Relaxed structures: PbO

In PbO, one Pb atom in 16 was replaced by Rh, Er or Re. All runs used one cell of 32 atoms, in which the atoms and the lattice relaxed.

Rh substituting for Pb in PbO (P4/nmm), 1 in 16, spin-polarized, relaxed in rVV10 (our DFT code):
{"group": "I4mm", "cell": {"a": 11.548, "c": 9.828}, "sites": [["O", "8c", 0.1228, 0.1228, 0.8803], ["O", "8c", 0.1252, 0.1252, 0.3787], ["O", "16e", 0.1255, 0.3741, 0.3767], ["Pb", "2a", 0, 0, 0.5009], ["Pb", "4b", 0, 0.5, 0.4976], ["Pb", "8c", 0.2496, 0.2496, 0.9999], ["Pb", "8d", 0, 0.2461, 0.2542], ["Pb", "8d", 0, 0.2537, 0.7564], ["Rh", "2a", 0, 0, 0.9126]]}

Er substituting for Pb in PbO (P4/nmm), 1 in 16, spin-polarized, relaxed in rVV10 (our DFT code):
{"group": "I4mm", "cell": {"a": 11.582, "c": 9.791}, "sites": [["Er", "2a", 0, 0, 0.9697], ["O", "8c", 0.1246, 0.1246, 0.3754], ["O", "8c", 0.1252, 0.1252, 0.8788], ["O", "16e", 0.124, 0.3745, 0.375], ["Pb", "2a", 0, 0, 0.4982], ["Pb", "4b", 0, 0.5, 0.4975], ["Pb", "8c", 0.2491, 0.2491, 0.4976], ["Pb", "8d", 0, 0.249, 0.2531], ["Pb", "8d", 0, 0.2525, 0.7544]]}

Re substituting for Pb in PbO (P4/nmm), 1 in 16, spin-polarized, relaxed in rVV10 (our DFT code):
{"group": "I4mm", "cell": {"a": 11.566, "c": 9.729}, "sites": [["O", "8c", 0.1188, 0.1188, 0.8906], ["O", "8c", 0.1248, 0.1248, 0.3759], ["O", "16e", 0.1262, 0.3732, 0.8745], ["Pb", "2a", 0, 0, 0.5006], ["Pb", "4b", 0, 0.5, 0.4965], ["Pb", "8c", 0.2477, 0.2477, 0.5011], ["Pb", "8d", 0, 0.2431, 0.2477], ["Pb", "8d", 0, 0.2559, 0.7548], ["Re", "2a", 0, 0, 0.9304]]}

Re substituting for Pb in PbO (P4/nmm), 1 in 16, spin-polarized, relaxed in LDA (SIESTA):
{"group": "I4mm", "cell": {"a": 11.339, "c": 9.154}, "sites": [["O", "8c", 0.117, 0.117, 0.8531], ["O", "8c", 0.1244, 0.1244, 0.3755], ["O", "16e", 0.1269, 0.3729, 0.8771], ["Pb", "2a", 0, 0, 0.2442], ["Pb", "4b", 0, 0.5, 0.2492], ["Pb", "8c", 0.246, 0.246, 0.2437], ["Pb", "8d", 0, 0.2421, 0.5118], ["Pb", "8d", 0, 0.254, 0.9995], ["Re", "2a", 0, 0, 0.8058]]}
